Relaxed structures: Ga4Al6P5Sb5

One point defect at a time was put into Ga4Al6P5Sb5: Al vacancy (site 4 of 6); P vacancy (site 1 of 5); Sb vacancy (site 3 of 5). The perfect cell has 40 atoms. Its lattice was held, and the atoms relaxed.

Ga4Al6P5Sb5 (P1), relaxed in r2SCAN:
40
Lattice="-0.5076 -4.1185 7.1053 0.5076 -4.1185 -7.1053 16.8211 2.0593 -0.0003" pbc="T T T"
Sb 11.334 -2.057 -5.187
Al 13.955 -2.061 -5.155
Sb 4.45 -4.115 -4.478
Al 7.133 -4.121 -4.415
Sb 14.594 -4.12 -3.686
Ga 0.368 -6.178 -3.517
Ga 0.368 -2.059 -3.517
Sb 7.907 -2.062 -2.98
Ga 10.527 -2.058 -2.678
P 0.973 -4.118 -2.292
Al 3.33 -4.12 -2.135
P 11.144 -4.117 -1.513
P 11.144 0.002 -1.513
Ga 13.536 -4.119 -1.263
Ga 13.536 0 -1.263
Sb 4.22 -6.179 -0.857
Sb 4.22 -2.061 -0.857
Al 6.834 -6.179 -0.567
Al 6.834 -2.061 -0.567
P 14.36 -6.178 -0.224
P 14.36 -2.059 -0.224
Ga 16.768 -2.059 -0.027
P 7.553 -4.12 0.491
P 7.553 -0.002 0.491
Al 9.946 -4.117 0.571
Al 9.946 0.001 0.571
P 0.585 -6.177 1.216
P 0.585 -2.059 1.216
Al 2.946 -6.174 1.392
Al 2.946 -2.056 1.392
Sb 10.826 -2.057 1.918
Al 13.448 -2.061 1.95
Sb 3.943 -4.115 2.628
Al 6.626 -4.121 2.69
Sb 14.087 -4.12 3.419
Sb 7.4 -2.062 4.125
Ga 10.019 -2.058 4.427
P 0.466 -4.118 4.813
Al 2.823 -4.12 4.971
Ga 16.26 -2.059 7.079

Ga4Al6P5Sb5 (P1), relaxed in PBEsol:
40
Lattice="-0.5079 -4.1057 7.0832 0.5079 -4.1057 -7.0832 16.7728 2.0529 -0.0044" pbc="T T T"
Sb 11.309 -2.049 -5.172
Al 13.927 -2.054 -5.149
Sb 4.445 -4.104 -4.461
Al 7.122 -4.109 -4.406
Sb 14.555 -4.107 -3.672
Ga 0.378 -6.159 -3.505
Ga 0.378 -2.053 -3.505
Sb 7.898 -2.057 -2.971
Ga 10.514 -2.051 -2.667
P 0.955 -4.106 -2.286
Al 3.302 -4.104 -2.135
P 11.117 -4.104 -1.511
P 11.117 0.002 -1.511
Ga 13.499 -4.106 -1.256
Ga 13.499 0 -1.256
Sb 4.208 -6.156 -0.844
Sb 4.208 -2.05 -0.844
Al 6.819 -6.161 -0.567
Al 6.819 -2.055 -0.567
P 14.325 -6.159 -0.238
P 14.325 -2.053 -0.238
Ga 16.726 -2.053 -0.032
P 7.533 -4.108 0.482
P 7.533 -0.003 0.482
Al 9.919 -4.103 0.564
Al 9.919 0.003 0.564
P 0.553 -6.159 1.213
P 0.553 -2.053 1.213
Al 2.904 -6.157 1.384
Al 2.904 -2.051 1.384
Al 13.419 -2.054 1.935
Sb 10.801 -2.049 1.911
Sb 3.937 -4.104 2.622
Al 6.614 -4.109 2.677
Sb 14.047 -4.107 3.412
Sb 7.39 -2.057 4.112
Ga 10.006 -2.051 4.416
P 0.447 -4.106 4.797
Al 2.794 -4.104 4.948
Ga 16.218 -2.053 7.051

A neutral Al vacancy (site 4 of 6) in Ga4Al6P5Sb5 (P1), 40-atom cell, relaxed in r2SCAN:
39
Lattice="-0.5076 -4.1185 7.1053 0.5076 -4.1185 -7.1053 16.8211 2.0593 -0.0003" pbc="T T T"
Sb 11.351 -2.055 -5.168
Al 13.982 -2.066 -5.189
Sb 4.419 -3.949 -4.567
Al 7.093 -4.131 -4.408
Sb 14.617 -4.126 -3.695
Sb 7.898 -2.064 -2.982
Ga 10.513 -2.06 -2.668
P 0.991 -4.114 -2.331
Al 3.35 -4.176 -2.105
P 11.135 -4.12 -1.509
P 11.148 0.002 -1.525
Ga 13.538 -4.123 -1.273
Ga 13.558 -0.002 -1.298
Sb 4.219 -2.052 -0.863
Al 6.84 -2.06 -0.556
Al 6.729 -6.184 -0.502
Sb 4.037 -6.171 -0.416
P 14.371 -6.186 -0.257
P 14.36 -2.056 -0.252
Ga 16.805 -6.131 -0.036
Ga 16.799 -2.098 -0.035
P 7.544 -4.124 0.511
P 7.559 -0.001 0.51
Al 9.935 -4.12 0.571
Al 9.954 0.001 0.564
P 0.687 -6.17 1.131
P 0.606 -2.055 1.176
Al 2.969 -2.056 1.414
Al 13.453 -2.065 1.922
Sb 10.816 -2.062 1.952
Sb 3.904 -4.283 2.538
Al 6.581 -4.113 2.701
Sb 14.151 -4.124 3.386
Ga -0.015 -6.175 3.464
Ga -0.098 -2.06 3.545
Sb 7.317 -2.062 4.178
Ga 9.957 -2.059 4.453
P 0.489 -4.12 4.776
Al 2.85 -4.046 4.997

A neutral Al vacancy (site 4 of 6) in Ga4Al6P5Sb5 (P1), 40-atom cell, relaxed in PBEsol:
39
Lattice="-0.5079 -4.1057 7.0832 0.5079 -4.1057 -7.0832 16.7728 2.0529 -0.0044" pbc="T T T"
Al 13.955 -2.063 -5.182
Sb 11.323 -2.046 -5.152
Sb 4.369 -3.831 -4.598
Al 7.043 -4.111 -4.407
Sb 14.573 -4.117 -3.683
Sb 7.878 -2.059 -2.976
Ga 10.491 -2.053 -2.657
P 0.996 -4.1 -2.319
Al 3.361 -4.184 -2.115
P 11.102 -4.11 -1.506
P 11.123 0.006 -1.524
Ga 13.5 -4.112 -1.266
Ga 13.532 -0.001 -1.294
Sb 4.194 -2.044 -0.851
Al 6.813 -2.053 -0.555
Al 6.672 -6.166 -0.513
Sb 3.979 -6.15 -0.357
P 14.356 -6.163 -0.262
P 14.342 -2.055 -0.259
Ga 0.015 -8.163 -0.027
Ga 0.005 -4.145 -0.026
P 7.504 -4.118 0.502
P 7.525 0.006 0.5
Al 9.893 -4.11 0.564
Al 9.918 0.007 0.554
P 0.76 -6.15 1.143
P 0.613 -2.049 1.183
Al 2.98 -2.049 1.459
Sb 10.777 -2.054 1.943
Al 13.416 -2.06 1.903
Sb 3.853 -4.373 2.483
Al 6.53 -4.11 2.682
Sb 14.122 -4.112 3.369
Ga 0.009 -6.155 3.46
Ga -0.092 -2.054 3.542
Sb 7.268 -2.057 4.152
Ga 9.911 -2.052 4.435
P 0.496 -4.108 4.767
Al 2.861 -4.011 4.965

A neutral P vacancy (site 1 of 5) in Ga4Al6P5Sb5 (P1), 40-atom cell, relaxed in r2SCAN:
39
Lattice="-0.5076 -4.1185 7.1053 0.5076 -4.1185 -7.1053 16.8211 2.0593 -0.0003" pbc="T T T"
Sb 11.186 -2.34 -5.336
Al 13.846 -2.162 -5.199
Al 7.158 -4.051 -4.583
Sb 4.463 -4.079 -4.422
Sb 14.639 -4.142 -3.683
Ga 0.43 -6.153 -3.498
Ga 0.317 -2.066 -3.511
Sb 7.891 -2.089 -2.948
Ga 10.513 -2.137 -2.785
P 1.026 -4.064 -2.254
Al 3.417 -3.946 -2.041
P 11.076 -0.104 -1.556
P 11.146 -4.172 -1.549
Ga 13.531 -4.16 -1.276
Ga 13.482 -0.05 -1.278
Sb 4.169 -6.116 -0.829
Sb 4.477 -1.914 -0.748
Al 6.753 -5.815 -0.631
Al 7.208 -1.794 -0.357
P 14.331 -6.228 -0.235
P 14.35 -2.085 -0.231
Ga 16.764 -2.046 -0.014
Al 9.595 -0.301 0.394
Al 10.004 -4.237 0.571
P 7.62 -4.003 0.573
P 0.561 -6.173 1.229
P 0.622 -2.048 1.22
Al 2.923 -6.153 1.447
Al 2.993 -2.006 1.396
Sb 10.809 -2.134 1.9
Al 13.445 -2.072 1.947
Sb 3.945 -4.083 2.646
Al 6.634 -4.122 2.752
Sb 14 -4.194 3.38
Sb 7.396 -1.998 4.118
Ga 10.019 -2.127 4.419
P 0.471 -4.128 4.834
Al 2.85 -4.114 5.003
Ga 16.241 -2.067 7.093

A neutral P vacancy (site 1 of 5) in Ga4Al6P5Sb5 (P1), 40-atom cell, relaxed in PBEsol:
39
Lattice="-0.5079 -4.1057 7.0832 0.5079 -4.1057 -7.0832 16.7728 2.0529 -0.0044" pbc="T T T"
Sb 11.156 -2.259 -5.287
Al 13.806 -2.123 -5.191
Al 7.28 -4.079 -4.781
Sb 4.552 -4.096 -4.423
Sb 14.58 -4.107 -3.662
Ga 0.414 -6.147 -3.487
Ga 0.313 -2.061 -3.502
Sb 7.86 -2.152 -2.942
Ga 10.478 -2.065 -2.735
P 1.031 -4.084 -2.251
Al 3.434 -4.072 -2.038
P 11.102 -4.108 -1.533
P 10.979 -0.006 -1.538
Ga 13.466 -4.107 -1.26
Ga 13.388 -0.004 -1.266
Sb 4.379 -6.188 -0.782
Sb 4.439 -1.992 -0.769
Al 7.078 -6.288 -0.33
Al 7.141 -1.929 -0.347
P 14.286 -6.178 -0.248
P 14.295 -2.039 -0.246
Ga 16.707 -2.042 -0.022
Al 9.236 -0.033 0.266
P 7.594 -4.11 0.557
Al 9.97 -4.112 0.591
P 0.557 -6.159 1.221
P 0.601 -2.048 1.22
Al 2.929 -6.178 1.403
Al 2.966 -2.025 1.397
Sb 10.669 -1.873 1.813
Al 13.322 -2.003 1.902
Sb 3.988 -4.106 2.638
Al 6.709 -4.097 2.763
Sb 13.913 -4.125 3.364
Sb 7.336 -1.939 4.149
Ga 9.958 -2.048 4.358
P 0.466 -4.119 4.823
Al 2.843 -4.112 5
Ga 16.186 -2.061 7.066

A neutral Sb vacancy (site 3 of 5) in Ga4Al6P5Sb5 (P1), 40-atom cell, spin-polarized, relaxed in r2SCAN:
39
Lattice="-0.5076 -4.1185 7.1053 0.5076 -4.1185 -7.1053 16.8211 2.0593 -0.0003" pbc="T T T"
Sb 11.318 -2.057 -5.199
Al 13.951 -2.061 -5.15
Al 7.599 -4.122 -4.406
Sb 14.59 -4.121 -3.684
Ga 0.374 -6.177 -3.508
Ga 0.374 -2.06 -3.509
Sb 7.871 -2.004 -2.98
Ga 10.542 -2.059 -2.681
Al 3.349 -4.116 -2.399
P 0.983 -4.119 -2.308
P 11.121 -4.117 -1.522
P 11.143 -0.005 -1.524
Ga 13.535 -4.113 -1.262
Ga 13.552 -0.008 -1.256
Sb 4.14 -6.138 -0.823
Sb 4.139 -2.094 -0.821
Al 6.753 -6.147 -0.577
Al 6.751 -2.093 -0.576
P 14.344 -6.176 -0.221
P 14.383 -2.063 -0.22
Ga 16.763 -6.177 -0.012
Ga 0.028 -4.118 -0.008
P 7.539 -0.002 0.416
P 7.537 -4.12 0.473
Al 9.955 0.001 0.548
Al 9.933 -4.116 0.562
P 0.603 -6.205 1.241
P 0.6 -2.03 1.241
Al 2.949 -6.427 1.549
Al 2.945 -1.802 1.55
Sb 10.816 -2.057 1.907
Al 13.453 -2.058 1.945
Sb 3.857 -4.114 2.605
Al 6.527 -4.12 2.631
Sb 14.083 -4.117 3.419
Sb 7.371 -2.121 4.126
Ga 10.042 -2.062 4.428
P 0.454 -4.119 4.825
Al 2.819 -4.116 4.996

A neutral Sb vacancy (site 3 of 5) in Ga4Al6P5Sb5 (P1), 40-atom cell, spin-polarized, relaxed in PBEsol:
39
Lattice="-0.5079 -4.1057 7.0832 0.5079 -4.1057 -7.0832 16.7728 2.0529 -0.0044" pbc="T T T"
Sb 11.284 -2.052 -5.183
Al 13.915 -2.055 -5.141
Al 7.587 -4.112 -4.389
Sb 14.549 -4.11 -3.672
Ga 0.377 -6.159 -3.496
Ga 0.375 -2.052 -3.496
Sb 7.854 -1.99 -2.965
Ga 10.517 -2.054 -2.672
Al 3.354 -4.098 -2.458
P 0.987 -4.106 -2.311
P 11.09 -4.104 -1.521
P 11.108 -0.008 -1.518
Ga 13.496 -4.1 -1.257
Ga 13.511 -0.01 -1.25
Sb 4.109 -6.095 -0.814
Sb 4.109 -2.108 -0.811
Al 6.719 -6.128 -0.576
Al 6.717 -2.09 -0.575
P 14.307 -6.158 -0.232
P 14.363 -2.056 -0.233
Ga 0.051 -4.103 -0.01
P 7.501 -0.004 0.405
P 7.513 -4.109 0.464
Al 9.908 0.001 0.545
Al 9.9 -4.103 0.557
P 0.596 -6.19 1.239
P 0.595 -2.019 1.239
Al 2.94 -6.437 1.571
Al 2.939 -1.76 1.571
Al 13.42 -2.051 1.927
Sb 10.784 -2.048 1.901
Sb 3.835 -4.099 2.586
Al 6.5 -4.109 2.614
Sb 14.037 -4.103 3.408
Sb 7.359 -2.128 4.12
Ga 10.023 -2.057 4.417
P 0.457 -4.106 4.809
Al 2.823 -4.102 4.988
Ga 16.211 -2.053 7.063
